Relaxed structures: Ta2W3C5

In Ta2W3C5, one W atom in 9 (site 2 of 2) was replaced by V or Mo. All runs used one cell of 30 atoms, in which the atoms and the lattice relaxed.

Ta2W3C5 (Cm), relaxed in r2SCAN:
{"group": "Cm", "cell": {"a": 5.132, "b": 14.808, "c": 2.848, "beta": 90.01}, "sites": [["C", "2a", 0.1739, 0.5, 0.4999], ["C", "4b", 0.1592, 0.1, 0.5001], ["C", "4b", 0.1709, 0.2975, 0.5], ["Ta", "4b", 0.0012, 0.3989, 0], ["W", "2a", 0.4963, 0.5, 0.9999], ["W", "4b", 0.0003, 0.2001, 0]]}

Ta2W3C5 (Cm), relaxed in PBEsol:
{"group": "Cm", "cell": {"a": 5.103, "b": 14.723, "c": 2.84, "beta": 90.01}, "sites": [["C", "2a", 0.3256, 0, 0.5001], ["C", "4b", 0.329, 0.2025, 0.5001], ["C", "4b", 0.3411, 0.4, 0.4999], ["Ta", "4b", 0.4991, 0.1009, 0.0001], ["W", "2a", 0.0031, 0, 0], ["W", "4b", 0.4998, 0.2999, 0]]}

Ta2W3C5 (Cm), relaxed in r2SCAN+SOC:
{"group": "Cm", "cell": {"a": 5.129, "b": 14.809, "c": 2.845, "beta": 90.01}, "sites": [["C", "2a", 0.3263, 0, 0.5001], ["C", "4b", 0.3292, 0.2025, 0.5], ["C", "4b", 0.3407, 0.4, 0.4999], ["Ta", "4b", 0.4988, 0.1011, 0.0001], ["W", "2a", 0.0036, 0, 0], ["W", "4b", 0.4996, 0.2999, 0]]}

Ta2W3C5 (Cm), relaxed in HSE06:
{"group": "Cm", "cell": {"a": 5.112, "b": 14.766, "c": 2.838, "beta": 90.01}, "sites": [["C", "2a", 0.3254, 0, 0.5001], ["C", "4b", 0.3289, 0.2026, 0.5], ["C", "4b", 0.3418, 0.4, 0.5], ["Ta", "4b", 0.4982, 0.1014, 0], ["W", "2a", 0.0043, 0, 0.0001], ["W", "4b", 0.4996, 0.2998, 0]]}

V substituting for W (site 2 of 2) in Ta2W3C5 (Cm), 1 in 9, relaxed in r2SCAN:
30
Lattice="-2.8387 0.0007 5.1262 -5.6758 -0.0009 -5.1253 2.8378 -7.3938 2.5616" pbc="T T T"
W -5.678 -0.001 -5.106
C -4.255 -2.996 -3.444
C -4.257 -0.004 -3.449
Ta -5.677 -1.499 -2.567
Ta -2.836 -1.502 -2.556
C -4.25 -4.386 -0.879
C -1.426 -4.388 -0.878
C -7.098 -1.482 -0.816
C -4.251 -1.479 -0.808
C -1.422 -1.478 -0.811
Ta -2.838 -5.884 -0.013
W -5.655 -2.956 0
V -2.838 -2.967 0.003
W -0.024 -2.957 -0.004
W -5.674 -0.002 0.021
W -2.838 -0.006 0.011
C -4.252 -5.915 1.745
C -1.424 -5.915 1.749
C 1.418 -5.915 1.745
C -4.255 -3.003 1.679
C -1.425 -3.001 1.678
C -4.254 -0.005 1.673
C -1.422 0 1.673
W -5.675 -4.435 2.563
W -2.841 -4.43 2.564
W -0.001 -4.433 2.562
Ta -2.84 -1.507 2.553
C -1.42 -4.395 4.251
Ta -2.84 -5.899 5.12
Ta 0.001 -5.894 5.116

V substituting for W (site 2 of 2) in Ta2W3C5 (Cm), 1 in 9, relaxed in PBEsol:
30
Lattice="-2.8317 0.0006 5.0953 -5.6612 -0.0007 -5.0941 2.8305 -7.3494 2.5461" pbc="T T T"
W -5.663 0 -5.078
C -4.245 -2.979 -3.424
C -4.246 -0.004 -3.43
W -2.829 -4.406 -2.544
Ta -5.662 -1.487 -2.55
Ta -2.829 -1.493 -2.537
C -4.238 -4.357 -0.872
C -1.423 -4.36 -0.872
C -7.08 -1.474 -0.81
C -4.239 -1.475 -0.8
C -1.42 -1.473 -0.803
Ta -2.831 -5.849 -0.01
W -5.641 -2.939 0.001
V -2.83 -2.946 0.001
W -0.023 -2.939 -0.004
W -5.66 -0.002 0.018
W -2.831 -0.01 0.01
C -4.242 -5.878 1.737
C -1.419 -5.879 1.74
C 1.414 -5.878 1.736
C -4.242 -2.985 1.666
C -1.422 -2.983 1.665
C -4.245 -0.004 1.661
W -2.833 -4.402 2.546
W -0.001 -4.406 2.547
Ta -2.833 -1.495 2.534
C 1.414 -7.348 4.208
C -1.417 -4.368 4.225
Ta -2.834 -5.866 5.09
Ta 0.001 -5.862 5.087

V substituting for W (site 2 of 2) in Ta2W3C5 (Cm), 1 in 9, relaxed in r2SCAN+SOC:
30
Lattice="-2.8354 0.0005 5.1234 -5.6701 -0.0007 -5.123 2.8349 -7.394 2.5607" pbc="T T T"
W -5.672 -0.001 -5.104
C -4.25 -2.995 -3.441
C -4.253 -0.004 -3.447
Ta -5.671 -1.499 -2.566
Ta -2.833 -1.501 -2.555
C -4.245 -4.386 -0.877
C -1.426 -4.388 -0.876
C -7.09 -1.482 -0.816
C -4.246 -1.48 -0.807
C -1.422 -1.479 -0.81
Ta -2.835 -5.885 -0.014
W -5.648 -2.956 0
V -2.835 -2.967 0.001
W -0.023 -2.957 -0.004
W -5.668 -0.002 0.021
W -2.835 -0.005 0.011
C -4.247 -5.915 1.743
C -1.423 -5.915 1.747
C 1.417 -5.915 1.743
C -4.25 -3.002 1.679
C -1.424 -3 1.677
C -4.249 -0.005 1.673
C -1.42 0 1.673
W -5.668 -4.436 2.561
W -2.838 -4.43 2.563
W 0 -4.433 2.56
Ta -2.836 -1.506 2.552
C -1.418 -4.395 4.249
Ta -2.837 -5.898 5.117
Ta 0.001 -5.894 5.113

V substituting for W (site 2 of 2) in Ta2W3C5 (Cm), 1 in 9, relaxed in HSE06:
30
Lattice="-2.8273 0.0012 5.1063 -5.6528 -0.0014 -5.1052 2.8262 -7.3693 2.5508" pbc="T T T"
W -5.656 -0.001 -5.083
C -4.238 -2.989 -3.433
C -4.24 -0.005 -3.437
Ta -5.654 -1.499 -2.56
C -4.229 -4.365 -0.877
C -1.425 -4.368 -0.875
C -7.069 -1.478 -0.808
C -4.229 -1.475 -0.799
C -1.422 -1.474 -0.802
Ta -2.826 -5.858 -0.017
V -2.826 -2.972 0.008
W -5.631 -2.947 -0.001
W -0.025 -2.947 -0.004
W -5.651 -0.002 0.025
W -2.827 -0.004 0.01
C -4.234 -5.895 1.741
C -1.421 -5.895 1.747
C 1.413 -5.895 1.741
C -4.232 -2.996 1.665
C -1.424 -2.993 1.667
C -4.236 -0.004 1.664
W -5.652 -4.419 2.55
Ta -2.828 -1.503 2.546
W -2.829 -4.415 2.556
W -0.001 -4.416 2.551
Ta -5.651 -1.503 2.554
C 1.409 -7.368 4.214
C -1.414 -4.377 4.234
Ta -2.829 -5.876 5.098
Ta 0 -5.868 5.092

Mo substituting for W (site 2 of 2) in Ta2W3C5 (Cm), 1 in 9, relaxed in r2SCAN:
30
Lattice="-2.8473 0 5.1333 -5.6937 0 -5.1328 2.8468 -7.4029 2.5664" pbc="T T T"
W -5.693 0 -5.113
C -4.27 0 -3.459
C -4.269 -2.998 -3.445
W -2.847 -4.443 -2.565
Ta -5.694 -1.496 -2.573
C -4.273 -4.409 -0.881
C -1.421 -4.41 -0.882
C -7.119 -1.482 -0.816
C -4.274 -1.474 -0.819
C -1.419 -1.473 -0.82
Ta -2.847 -5.903 -0.009
W -5.692 -2.962 -0.002
Mo -2.847 -2.962 -0.001
W -0.002 -2.962 -0.001
W -5.694 0 0.021
W -2.847 -0.001 0.017
C -4.27 -5.922 1.749
C -1.425 -5.923 1.75
C 1.423 -5.923 1.749
C -4.274 -3 1.696
C -1.421 -3 1.695
C -4.27 -0.001 1.673
W -2.847 -4.438 2.566
W 0 -4.442 2.565
Ta -5.694 -1.496 2.565
Ta -2.847 -1.501 2.559
C 1.423 -7.402 4.24
C -1.423 -4.403 4.256
Ta -2.847 -5.906 5.128
Ta 0 -5.905 5.129

Mo substituting for W (site 2 of 2) in Ta2W3C5 (Cm), 1 in 9, relaxed in PBEsol:
30
Lattice="-2.8396 0 5.1036 -5.6779 0 -5.1029 2.8389 -7.3594 2.5514" pbc="T T T"
W -5.678 0 -5.086
C -4.258 -2.981 -3.426
C -4.258 0 -3.441
Ta -5.678 -1.485 -2.557
W -2.839 -4.416 -2.549
C -4.26 -4.382 -0.875
C -1.418 -4.382 -0.877
C -7.099 -1.474 -0.81
C -4.261 -1.469 -0.812
C -1.417 -1.468 -0.813
Ta -2.839 -5.87 -0.007
W -5.676 -2.945 -0.001
Mo -2.84 -2.945 -0.001
W -0.002 -2.945 -0.001
W -5.678 0 0.017
W -2.84 -0.001 0.014
C -4.258 -5.886 1.741
C -1.421 -5.888 1.741
C 1.419 -5.887 1.74
C -4.261 -2.982 1.684
C -1.418 -2.982 1.683
C -4.258 -0.001 1.662
Ta -2.839 -1.49 2.545
W -2.84 -4.412 2.551
W 0 -4.415 2.55
Ta -5.678 -1.486 2.552
C 1.419 -7.358 4.213
C -1.419 -4.377 4.231
Ta -2.839 -5.874 5.099
Ta 0 -5.874 5.1

Mo substituting for W (site 2 of 2) in Ta2W3C5 (Cm), 1 in 9, relaxed in r2SCAN+SOC:
30
Lattice="-2.8447 0 5.1299 -5.6883 0 -5.1293 2.8442 -7.4039 2.5646" pbc="T T T"
W -5.688 0 -5.11
C -4.266 0 -3.456
C -4.265 -2.998 -3.442
W -2.844 -4.444 -2.564
Ta -5.689 -1.497 -2.572
C -4.269 -4.411 -0.88
C -1.42 -4.411 -0.881
C -7.112 -1.482 -0.815
C -4.27 -1.474 -0.819
C -1.418 -1.473 -0.82
Ta -2.845 -5.904 -0.009
W -5.687 -2.963 -0.003
Mo -2.845 -2.962 -0.001
W -0.002 -2.963 -0.002
W -5.689 0 0.02
W -2.845 0 0.016
C -4.266 -5.923 1.748
C -1.423 -5.924 1.748
C 1.422 -5.924 1.747
C -4.27 -3 1.696
C -1.42 -2.999 1.695
C -4.266 -0.001 1.673
C -1.423 0.001 1.674
W -2.845 -4.438 2.563
W 0 -4.442 2.562
Ta -5.688 -1.497 2.563
Ta -2.845 -1.501 2.557
C -1.422 -4.404 4.254
Ta -2.845 -5.907 5.124
Ta 0 -5.906 5.125

Mo substituting for W (site 2 of 2) in Ta2W3C5 (Cm), 1 in 9, relaxed in HSE06:
30
Lattice="-2.8362 0.0002 5.112 -5.6713 -0.0001 -5.1114 2.8357 -7.3805 2.5555" pbc="T T T"
W -5.671 0 -5.089
C -4.253 -2.991 -3.432
C -4.253 0 -3.447
W -2.836 -4.428 -2.554
Ta -5.672 -1.496 -2.566
C -4.255 -4.392 -0.877
C -1.417 -4.393 -0.879
C -7.091 -1.477 -0.808
C -4.256 -1.471 -0.81
C -1.415 -1.47 -0.812
Ta -2.836 -5.879 -0.011
W -5.669 -2.954 -0.003
Mo -2.836 -2.954 -0.002
W -0.003 -2.955 -0.002
W -5.671 -0.001 0.024
W -2.836 -0.002 0.02
C -4.253 -5.904 1.747
C -1.419 -5.906 1.747
C 1.418 -5.905 1.747
C -4.255 -2.993 1.686
C -1.417 -2.992 1.685
C -4.254 -0.001 1.663
Ta -2.836 -1.501 2.543
W -2.836 -4.422 2.554
W 0 -4.427 2.553
Ta -5.671 -1.497 2.553
C 1.417 -7.379 4.22
C -1.418 -4.388 4.237
Ta -2.836 -5.885 5.104
Ta 0.001 -5.883 5.105
